Relaxed structures: Ba2Mn2Rh2As3P

In Ba2Mn2Rh2As3P at 4.5 GPa, every Mn atom was replaced by Fe, Co or Re. Each began in the structure of Ba2Mn2Rh2As3P, and the atoms and the lattice relaxed at 4.5 GPa within its symmetry.

Ba2Fe2Rh2As3P (C2), at 4.5 GPa, relaxed in r2SCAN (VASP):
{"group": "C2", "cell": {"a": 5.558, "b": 12.456, "c": 5.558, "beta": 90.25}, "sites": [["As", "2a", 0, 0.3542, 0], ["As", "2a", 0, 0.6477, 0], ["As", "2b", 0, 0.1471, 0.5], ["Ba", "2a", 0, 0.9983, 0], ["Ba", "2b", 0, 0.4981, 0.5], ["Fe", "4c", 0.2465, 0.7526, 0.7465], ["P", "2b", 0, 0.843, 0.5], ["Rh", "4c", 0.2471, 0.7532, 0.2532]]}

Ba2Fe2Rh2As3P (C2), at 4.5 GPa, relaxed in PBEsol (GPAW):
{"group": "C2", "cell": {"a": 5.538, "b": 12.26, "c": 5.538, "beta": 90.25}, "sites": [["As", "2a", 0, 0.3571, 0], ["As", "2a", 0, 0.645, 0], ["As", "2b", 0, 0.1443, 0.5], ["Ba", "2a", 0, 0.9982, 0], ["Ba", "2b", 0, 0.4981, 0.5], ["Fe", "4c", 0.2468, 0.7526, 0.7468], ["P", "2b", 0, 0.8459, 0.5], ["Rh", "4c", 0.2475, 0.7532, 0.253]]}

Ba2Co2Rh2As3P (C2), at 4.5 GPa, relaxed in r2SCAN (VASP):
{"group": "C2", "cell": {"a": 5.479, "b": 12.725, "c": 5.478, "beta": 90.16}, "sites": [["As", "2a", 0, 0.3593, 0], ["As", "2a", 0, 0.6471, 0], ["As", "2b", 0, 0.1426, 0.5], ["Ba", "2a", 0, 0.9962, 0], ["Ba", "2b", 0, 0.4993, 0.5], ["Co", "4c", 0.2486, 0.7529, 0.7471], ["P", "2b", 0, 0.8436, 0.5], ["Rh", "4c", 0.2497, 0.2531, 0.747]]}

Ba2Co2Rh2As3P (C2), at 4.5 GPa, relaxed in PBEsol (GPAW):
{"group": "C2", "cell": {"a": 5.461, "b": 12.513, "c": 5.462, "beta": 90.17}, "sites": [["As", "2a", 0, 0.361, 0], ["As", "2a", 0, 0.6439, 0], ["As", "2b", 0, 0.1409, 0.5], ["Ba", "2a", 0, 0.9967, 0], ["Ba", "2b", 0, 0.4987, 0.5], ["Co", "4c", 0.2483, 0.753, 0.7473], ["P", "2b", 0, 0.8468, 0.5], ["Rh", "4c", 0.2497, 0.7531, 0.2526]]}

Ba2Re2Rh2As3P (C2), at 4.5 GPa, relaxed in r2SCAN (VASP):
{"group": "C2", "cell": {"a": 5.798, "b": 12.175, "c": 5.804, "beta": 90.36}, "sites": [["As", "2a", 0, 0.3567, 0], ["As", "2a", 0, 0.6457, 0], ["As", "2b", 0, 0.1441, 0.5], ["Ba", "2a", 0, 0.9992, 0], ["Ba", "2b", 0, 0.498, 0.5], ["P", "2b", 0, 0.8451, 0.5], ["Re", "4c", 0.2469, 0.7515, 0.7463], ["Rh", "4c", 0.2471, 0.7541, 0.2535]]}

Ba2Re2Rh2As3P (C2), at 4.5 GPa, relaxed in PBEsol (GPAW):
{"group": "C2", "cell": {"a": 5.781, "b": 11.925, "c": 5.787, "beta": 90.39}, "sites": [["As", "2a", 0, 0.3596, 0], ["As", "2a", 0, 0.643, 0], ["As", "2b", 0, 0.1411, 0.5], ["Ba", "2a", 0, 0.9992, 0], ["Ba", "2b", 0, 0.4982, 0.5], ["P", "2b", 0, 0.8477, 0.5], ["Re", "4c", 0.2471, 0.7516, 0.7464], ["Rh", "4c", 0.2476, 0.754, 0.2531]]}
